Relaxed structures: Nb5Sn

Films of Nb5Sn with (100) faces were cut to different thicknesses. Each has the bulk's composition, and bare surfaces. Indices refer to the conventional cell of the ordered crystal (Cmmm). On the cubic axes of the simpler crystal in which Nb and Sn aren't told apart, (100) is of the type {110}. The in-plane lattice was held at the bulk's, and all atoms relaxed.

The (100) surface of Nb5Sn (Cmmm), 4.6 Å film, relaxed in r2SCAN:
12
Lattice="13.7932 0 0 0 3.4843 0 0 0 15.2941" pbc="T T F"
Sn 0 1.746 6.434
Nb 6.897 0.004 6.459
Nb 4.802 1.746 6.587
Nb 8.991 1.746 6.587
Nb 2.441 0.004 6.697
Nb 11.353 0.004 6.697
Nb 4.456 0.004 8.597
Nb 9.337 0.004 8.597
Nb 2.094 1.746 8.707
Nb 11.699 1.746 8.707
Nb 0 0.004 8.835
Sn 6.897 1.746 8.86

The (100) surface of Nb5Sn (Cmmm), 4.6 Å film, relaxed in PBEsol:
12
Lattice="13.7001 0 0 0 3.4411 0 0 0 15.2941" pbc="T T F"
Sn 0 1.725 6.425
Nb 6.85 0.004 6.48
Nb 4.764 1.725 6.598
Nb 8.936 1.725 6.598
Nb 2.424 0.004 6.694
Nb 11.276 0.004 6.694
Nb 4.426 0.004 8.601
Nb 9.274 0.004 8.601
Nb 2.086 1.725 8.696
Nb 11.614 1.725 8.696
Nb 0 0.004 8.814
Sn 6.85 1.725 8.869

The (100) surface of Nb5Sn (Cmmm), 6.9 Å film, relaxed in r2SCAN:
18
Lattice="13.7932 0 0 0 3.4843 0 0 0 17.5882" pbc="T T F"
Nb 6.897 0.006 6.42
Sn 0 1.748 6.414
Nb 2.477 0.006 6.615
Nb 11.316 0.006 6.615
Nb 4.739 1.748 6.552
Nb 9.054 1.748 6.552
Nb 0 0.006 8.794
Nb 4.601 0.006 8.794
Nb 9.193 0.006 8.794
Nb 2.289 1.748 8.794
Sn 6.897 1.748 8.794
Nb 11.504 1.748 8.794
Nb 2.477 0.006 10.973
Nb 11.316 0.006 10.973
Nb 4.739 1.748 11.036
Nb 9.054 1.748 11.036
Nb 6.897 0.006 11.168
Sn 0 1.748 11.174

The (100) surface of Nb5Sn (Cmmm), 6.9 Å film, relaxed in PBEsol:
18
Lattice="13.7001 0 0 0 3.4411 0 0 0 17.5882" pbc="T T F"
Nb 6.85 0.005 6.442
Sn 0 1.726 6.421
Nb 2.468 0.005 6.625
Nb 11.232 0.005 6.625
Nb 4.697 1.726 6.567
Nb 9.004 1.726 6.567
Nb 0 0.005 8.794
Nb 4.558 0.005 8.794
Nb 9.142 0.005 8.794
Nb 2.275 1.726 8.794
Sn 6.85 1.726 8.794
Nb 11.425 1.726 8.794
Nb 2.468 0.005 10.963
Nb 11.232 0.005 10.963
Nb 4.697 1.726 11.021
Nb 9.004 1.726 11.021
Nb 6.85 0.005 11.146
Sn 0 1.726 11.167

The (100) surface of Nb5Sn (Cmmm), 9.2 Å film, relaxed in r2SCAN:
24
Lattice="13.7932 0 0 0 3.4843 0 0 0 19.8823" pbc="T T F"
Sn 0 1.749 6.395
Nb 6.897 0.007 6.477
Nb 2.498 0.007 6.613
Nb 11.295 0.007 6.613
Nb 4.741 1.749 6.59
Nb 9.053 1.749 6.59
Nb 2.242 1.749 8.74
Nb 11.551 1.749 8.74
Nb 0 0.007 8.769
Nb 4.542 0.007 8.785
Nb 9.251 0.007 8.785
Sn 6.897 1.749 8.805
Nb 2.354 0.007 11.097
Nb 6.897 0.007 11.113
Nb 11.439 0.007 11.097
Sn 0 1.749 11.078
Nb 4.655 1.749 11.142
Nb 9.139 1.749 11.142
Nb 4.398 0.007 13.269
Nb 9.395 0.007 13.269
Nb 2.156 1.749 13.292
Nb 11.637 1.749 13.292
Nb 0 0.007 13.406
Sn 6.897 1.749 13.487

The (100) surface of Nb5Sn (Cmmm), 9.2 Å film, relaxed in PBEsol:
24
Lattice="13.7001 0 0 0 3.4411 0 0 0 19.8823" pbc="T T F"
Sn 0 1.727 6.407
Nb 6.85 0.007 6.502
Nb 2.488 0.007 6.634
Nb 11.212 0.007 6.634
Nb 4.701 1.727 6.616
Nb 8.999 1.727 6.616
Nb 2.231 1.727 8.749
Nb 11.469 1.727 8.749
Nb 0 0.007 8.774
Nb 4.509 0.007 8.805
Nb 9.191 0.007 8.805
Sn 6.85 1.727 8.813
Nb 2.341 0.007 11.077
Nb 6.85 0.007 11.109
Nb 11.359 0.007 11.077
Sn 0 1.727 11.069
Nb 4.619 1.727 11.133
Nb 9.081 1.727 11.133
Nb 4.362 0.007 13.248
Nb 9.338 0.007 13.248
Nb 2.149 1.727 13.267
Nb 11.551 1.727 13.267
Nb 0 0.007 13.38
Sn 6.85 1.727 13.475
